Relaxed structures: NiGaSi2O6

The Ga and Si atoms of NiGaSi2O6 were arranged in different patterns on the sites that they share. All patterns used one cell of 20 atoms with 6 of these sites, and the atoms and the lattice relaxed.

NiGaSi2O6 (R3), R3 order with 100% unlike pairs, spin-polarized, relaxed in r2SCAN (VASP):
{"group": "R3", "cell": {"a": 4.848, "c": 12.616}, "sites": [["Ga", "3a", 0, 0, 0.7252], ["Ni", "3a", 0, 0, 0.2371], ["O", "9b", 0.0012, 0.3855, 0.7691], ["O", "9b", 0.011, 0.5968, 0.2727], ["Si", "3a", 0, 0, 0.0094], ["Si", "3a", 0, 0, 0.5111]]}

NiGaSi2O6 (R3), R3 order with 100% unlike pairs, spin-polarized, relaxed in PBEsol (VASP):
{"group": "R3", "cell": {"a": 4.844, "c": 12.638}, "sites": [["Ga", "3a", 0, 0, 0.2752], ["Ni", "3a", 0, 0, 0.7626], ["O", "9b", 0.0496, 0.3353, 0.5643], ["O", "9b", 0.077, 0.7325, 0.0609], ["Si", "3a", 0, 0, 0.4884], ["Si", "3a", 0, 0, 0.99]]}

NiGaSi2O6 (R3), R3 order with 50% unlike pairs, spin-polarized, unstable to distortion according to a learned potential, relaxed in r2SCAN (VASP):
{"group": "R3", "cell": {"a": 4.76, "c": 31.154}, "sites": [["Ga", "3a", 0, 0, 0.7322], ["Ga", "3a", 0, 0, 0.9981], ["Ni", "3a", 0, 0, 0.135], ["Ni", "3a", 0, 0, 0.6068], ["O", "9b", 0.0054, 0.6708, 0.227], ["O", "9b", 0.0218, 0.6723, 0.0308], ["O", "9b", 0.0442, 0.3363, 0.4984], ["O", "9b", 0.063, 0.3765, 0.9624], ["Si", "3a", 0, 0, 0.2574], ["Si", "3a", 0, 0, 0.34], ["Si", "3a", 0, 0, 0.523], ["Si", "3a", 0, 0, 0.8603]]}

NiGaSi2O6 (R3), R3 order with 50% unlike pairs, spin-polarized, unstable to distortion according to a learned potential, relaxed in PBEsol (VASP) (doubtful):
{"group": "R3", "cell": {"a": 4.789, "c": 29.42}, "sites": [["Ga", "3a", 0, 0, 0.2636], ["Ga", "3a", 0, 0, 0.9993], ["Ni", "3a", 0, 0, 0.3937], ["Ni", "3a", 0, 0, 0.8715], ["O", "9b", 0.0038, 0.3813, 0.8406], ["O", "9b", 0.0046, 0.6693, 0.4413], ["O", "9b", 0.0125, 0.6927, 0.6292], ["O", "9b", 0.0156, 0.2878, 0.7017], ["Si", "3a", 0, 0, 0.1435], ["Si", "3a", 0, 0, 0.4816], ["Si", "3a", 0, 0, 0.6562], ["Si", "3a", 0, 0, 0.7438]]}
